Relaxed structures: InGa3N4

The amount of Ge in InGa3N4 was varied, by putting it in place of one Ga atom (site 2 of 3) in cells of 32 and 16 atoms. In each cell the atoms and the lattice relaxed.

InGa3N4 (P3m1), relaxed in r2SCAN (GPAW):
{"group": "P3m1", "cell": {"a": 3.286, "c": 10.761}, "sites": [["Ga", "1a", 0, 0, 0.5013], ["Ga", "1c", "2/3", "1/3", 0.2612], ["Ga", "1c", "2/3", "1/3", 0.7411], ["In", "1a", 0, 0, 0.0012], ["N", "1a", 0, 0, 0.2032], ["N", "1a", 0, 0, 0.684], ["N", "1c", "2/3", "1/3", 0.444], ["N", "1c", "2/3", "1/3", 0.9222]]}

Ge substituting for Ga (site 2 of 3) in InGa3N4 (P3m1), 8.33% Ge, relaxed in PBEsol (VASP):
{"group": "P3m1", "cell": {"a": 6.536, "c": 10.773}, "sites": [["Ga", "1a", 0, 0, 0.7406], ["Ga", "1c", "2/3", "1/3", 0.5031], ["Ga", "3d", 0.1683, 0.3366, 0.5022], ["Ga", "3d", 0.5002, 0.0004, 0.7406], ["Ga", "3d", 0.5018, 0.0035, 0.2636], ["Ge", "1a", 0, 0, 0.2627], ["In", "1c", "2/3", "1/3", 0.0017], ["In", "3d", 0.1667, 0.3335, 0.0008], ["N", "1a", 0, 0, 0.4397], ["N", "1a", 0, 0, 0.9186], ["N", "1c", "2/3", "1/3", 0.2051], ["N", "1c", "2/3", "1/3", 0.6829], ["N", "3d", 0.1625, 0.325, 0.2074], ["N", "3d", 0.1664, 0.3328, 0.6819], ["N", "3d", 0.5002, 0.0004, 0.9188], ["N", "3d", 0.5002, 0.0005, 0.4442]]}

Ge substituting for Ga (site 2 of 3) in InGa3N4 (P3m1), 8.33% Ge, relaxed in PBE (CP2K):
{"group": "P3m1", "cell": {"a": 6.649, "c": 10.939}, "sites": [["Ga", "1a", 0, 0, 0.741], ["Ga", "1c", "2/3", "1/3", 0.5029], ["Ga", "3d", 0.1678, 0.3355, 0.5024], ["Ga", "3d", 0.5002, 0.0003, 0.7408], ["Ga", "3d", 0.5012, 0.0024, 0.2637], ["Ge", "1a", 0, 0, 0.2622], ["In", "1c", "2/3", "1/3", 0.0018], ["In", "3d", 0.1668, 0.3335, 0.0001], ["N", "1a", 0, 0, 0.4396], ["N", "1a", 0, 0, 0.919], ["N", "1c", "2/3", "1/3", 0.2053], ["N", "1c", "2/3", "1/3", 0.6829], ["N", "3d", 0.1629, 0.3257, 0.2066], ["N", "3d", 0.1663, 0.3326, 0.6823], ["N", "3d", 0.5001, 0.0001, 0.4443], ["N", "3d", 0.5003, 0.0007, 0.9192]]}

Ge substituting for Ga (site 2 of 3) in InGa3N4 (P3m1), 16.7% Ge, relaxed in PBEsol (VASP):
16
Lattice="1.6434 -2.8465 0 -3.2869 0 0 0 0 -21.4658" pbc="T T T"
In 0 0 -21.454
N 0 -1.898 -20.585
Ga 0 -1.898 -18.651
N 0 0 -18.05
Ga 0 0 -16.098
N 0 -1.898 -15.491
Ga 0 -1.898 -13.542
N 0 0 -12.931
In 0 0 -10.765
N 0 -1.898 -9.876
Ga 0 -1.898 -7.973
N 0 0 -7.328
Ga 0 0 -5.407
N 0 -1.898 -4.751
Ge 0 -1.898 -2.818
N 0 0 -2.282

Ge substituting for Ga (site 2 of 3) in InGa3N4 (P3m1), 16.7% Ge, relaxed in r2SCAN (GPAW):
16
Lattice="1.6542 -2.8652 0 -3.3085 0 0 0 0 -21.5124" pbc="T T T"
In 0 0 -21.509
N 0 -1.91 -20.669
Ga 0 -1.91 -18.709
N 0 0 -18.109
Ga 0 0 -16.137
N 0 -1.91 -15.532
Ga 0 -1.91 -13.563
N 0 0 -12.945
In 0 0 -10.776
N 0 -1.91 -9.912
Ga 0 -1.91 -7.981
N 0 0 -7.338
Ga 0 0 -5.395
N 0 -1.91 -4.739
Ge 0 -1.91 -2.807
N 0 0 -2.289

Ge substituting for Ga (site 2 of 3) in InGa3N4 (P3m1), 16.7% Ge, relaxed in PBE (CP2K):
16
Lattice="1.673 -2.8978 0 -3.3461 0 0 0 0 -21.7924" pbc="T T T"
In 0 0 -21.768
N 0 -1.932 -20.897
Ga 0 -1.932 -18.929
N 0 0 -18.329
Ga 0 0 -16.35
N 0 -1.932 -15.738
Ga 0 -1.932 -13.759
N 0 0 -13.136
In 0 0 -10.928
N 0 -1.932 -10.03
Ga 0 -1.932 -8.091
N 0 0 -7.439
Ga 0 0 -5.487
N 0 -1.932 -4.826
Ge 0 -1.932 -2.857
N 0 0 -2.299
